FeNi2 (I4/mmm)

The starting structure is that of Ni (Fm-3m), with 1/3 of the Ni replaced by Fe in one ordered arrangement.

How was it computed?
The geometry is from PBEsol (VASP, 450 eV cutoff) under symmetry constraints. Single-point runs followed with r2SCAN (VASP). Values from the machine-learned potential MACE-MPA-0 follow a separate relaxation.

Computing times, on virtual CPUs of a shared server
Method | k-points | One run
PBEsol (VASP) | 16×16×16 | 4.2 min on 2 CPUs
r2SCAN (VASP) | 16×16×16 | 15 min on 4 CPUs
MACE-MPA-0 | n/a | under 1 s on 1 CPU
One run is the wall time to compute the 3-atom cell from scratch, at fixed geometry with those k-points, plus any analysis of its bands, orbitals and charges, which differs between methods.

The density of states is a broadened average over interpolated bands, and can be 20% or more from the value at the Fermi level itself. Bulk FeNi2 was computed with parallel spins. At its relaxed geometry under PBEsol, the lower of two antiparallel starts ends about 30 meV per magnetic atom higher, and no other order was tried. The k-mesh alone can make changes of about 3% in the density of states, so its trend here is hardly resolved.

Where are the atoms?
The crystal is tetragonal (I4/mmm). Its primitive cell in JSON:
{"lattice_angstrom": [[0.0, -2.4712, 0.0], [-2.4712, 0.0, 0.0], [1.2356, -1.2356, -5.2185]], "species": ["Fe", "Ni", "Ni"], "fractional": [[0.5, 0.5, 0.0], [0.8336, 0.1664, 0.3327], [0.1664, 0.8336, 0.6673]]}

What is known of its stability?
At 0 K, PBEsol finds no imaginary vibration at the zone centre.

What does the calculation predict?
Property | Method and value
Formation energy (eV/atom) | PBEsol gives −0.043, MACE-MPA-0 gives −0.053
Bulk modulus (GPa) | PBEsol gives 210, MACE-MPA-0 gives 187
Density of states within 0.4 eV of E_F (states/eV per atom) | PBEsol gives 1.02, r2SCAN gives 0.70
Shear modulus (GPa) | PBEsol gives 98, MACE-MPA-0 gives 82